Relaxed structures: CrGe

The outermost plane of Ge on both faces of a (10-10) film of CrGe was replaced by Ga, Sn or Pb. The film has 16 atoms in its cell. They relaxed, at the in-plane lattice that an earlier step gave it.

A (10-10) film of CrGe, about 12 Å thick, relaxed in PBEsol:
16
Lattice="4.9637 0 0 0 4.1166 0 0 0 23.0302" pbc="T T F"
Ge 2.482 2.058 6.646
Cr 1.301 0 7.322
Cr 3.662 0 7.322
Ge 0 2.058 7.691
Cr 0 0 9.266
Ge 2.482 0 9.422
Ge 0 2.058 10.74
Cr 1.241 0 11.515
Cr 3.723 0 11.515
Ge 2.482 2.058 12.29
Ge 0 0 13.609
Cr 2.482 0 13.764
Ge 2.482 2.058 15.34
Cr 1.18 0 15.708
Cr 3.783 0 15.708
Ge 0 2.058 16.384

A (10-10) film of CrGe, about 12 Å thick, relaxed in r2SCAN:
16
Lattice="4.9637 0 0 0 4.1166 0 0 0 23.0302" pbc="T T F"
Ge 2.482 2.058 6.595
Cr 1.306 0 7.295
Cr 3.658 0 7.295
Ge 0 2.058 7.632
Cr 0 0 9.254
Ge 2.482 0 9.405
Ge 0 2.058 10.737
Cr 1.241 0 11.515
Cr 3.723 0 11.515
Ge 2.482 2.058 12.293
Ge 0 0 13.625
Cr 2.482 0 13.776
Ge 2.482 2.058 15.398
Cr 1.176 0 15.736
Cr 3.788 0 15.736
Ge 0 2.058 16.435

A (10-10) film of CrGe, about 12 Å thick, with Ga for the outermost Ge, relaxed in PBEsol:
16
Lattice="4.9637 0 0 0 4.1166 0 0 0 22.7331" pbc="T T F"
Ga 2.482 2.058 6.474
Cr 1.299 0 7.189
Cr 3.664 0 7.189
Ge 0 2.058 7.397
Cr 0 0 9.103
Ge 2.482 0 9.274
Ge 0 2.058 10.59
Cr 1.241 0 11.367
Cr 3.723 0 11.367
Ge 2.482 2.058 12.143
Ge 0 0 13.459
Cr 2.482 0 13.63
Ge 2.482 2.058 15.336
Cr 1.183 0 15.544
Cr 3.781 0 15.544
Ga 0 2.058 16.259

A (10-10) film of CrGe, about 12 Å thick, with Ga for the outermost Ge, relaxed in r2SCAN:
16
Lattice="4.9637 0 0 0 4.1166 0 0 0 22.7331" pbc="T T F"
Ga 2.482 2.058 6.448
Cr 1.291 0 7.161
Cr 3.673 0 7.161
Ge 0 2.058 7.339
Cr 0 0 9.102
Ge 2.482 0 9.252
Ge 0 2.058 10.589
Cr 1.241 0 11.367
Cr 3.723 0 11.367
Ge 2.482 2.058 12.145
Ge 0 0 13.481
Cr 2.482 0 13.631
Ge 2.482 2.058 15.394
Cr 1.191 0 15.572
Cr 3.773 0 15.572
Ga 0 2.058 16.285

A (10-10) film of CrGe, about 12 Å thick, with Sn for the outermost Ge, spin-polarized, relaxed in PBEsol:
16
Lattice="4.9637 0 0 0 4.1166 0 0 0 22.7331" pbc="T T F"
Sn 2.482 2.058 5.956
Cr 1.337 0 7.166
Cr 3.627 0 7.166
Ge 0 2.058 7.512
Cr 0 0 9.08
Ge 2.482 0 9.277
Ge 0 2.058 10.599
Cr 1.241 0 11.367
Cr 3.723 0 11.367
Ge 2.482 2.058 12.134
Ge 0 0 13.456
Cr 2.482 0 13.653
Ge 2.482 2.058 15.222
Cr 1.145 0 15.567
Cr 3.818 0 15.567
Sn 0 2.058 16.777

A (10-10) film of CrGe, about 12 Å thick, with Sn for the outermost Ge, spin-polarized, relaxed in r2SCAN (doubtful):
16
Lattice="4.9637 0 0 0 4.1166 0 0 0 22.7331" pbc="T T F"
Sn 2.482 2.058 5.715
Cr 1.31 0 6.996
Cr 3.653 0 6.996
Ge 0 2.058 7.537
Cr 0 0 9.082
Ge 2.482 0 9.224
Ge 0 2.058 10.642
Cr 1.241 0 11.367
Cr 3.723 0 11.367
Ge 2.482 2.058 12.091
Ge 0 0 13.509
Cr 2.482 0 13.651
Ge 2.482 2.058 15.196
Cr 1.171 0 15.737
Cr 3.792 0 15.737
Sn 0 2.058 17.018

A (10-10) film of CrGe, about 12 Å thick, with Pb for the outermost Ge, spin-polarized, relaxed in PBEsol:
16
Lattice="4.9637 0 0 0 4.1166 0 0 0 22.7331" pbc="T T F"
Pb 2.482 2.058 5.666
Cr 1.397 0 7.155
Cr 3.566 0 7.155
Ge 0 2.058 7.495
Cr 0 0 9.045
Ge 2.482 0 9.294
Ge 0 2.058 10.586
Cr 1.241 0 11.367
Cr 3.723 0 11.367
Ge 2.482 2.058 12.147
Ge 0 0 13.439
Cr 2.482 0 13.688
Ge 2.482 2.058 15.238
Cr 1.085 0 15.579
Cr 3.879 0 15.579
Pb 0 2.058 17.067

A (10-10) film of CrGe, about 12 Å thick, with Pb for the outermost Ge, spin-polarized, relaxed in r2SCAN (doubtful):
16
Lattice="4.9637 0 0 0 4.1166 0 0 0 22.7331" pbc="T T F"
Pb 2.482 2.058 5.533
Cr 1.279 0 6.965
Cr 3.684 0 6.965
Ge 0 2.058 7.56
Cr 0 0 9.08
Ge 2.482 0 9.212
Ge 0 2.058 10.65
Cr 1.241 0 11.367
Cr 3.723 0 11.367
Ge 2.482 2.058 12.083
Ge 0 0 13.521
Cr 2.482 0 13.653
Ge 2.482 2.058 15.173
Cr 1.202 0 15.768
Cr 3.761 0 15.768
Pb 0 2.058 17.2
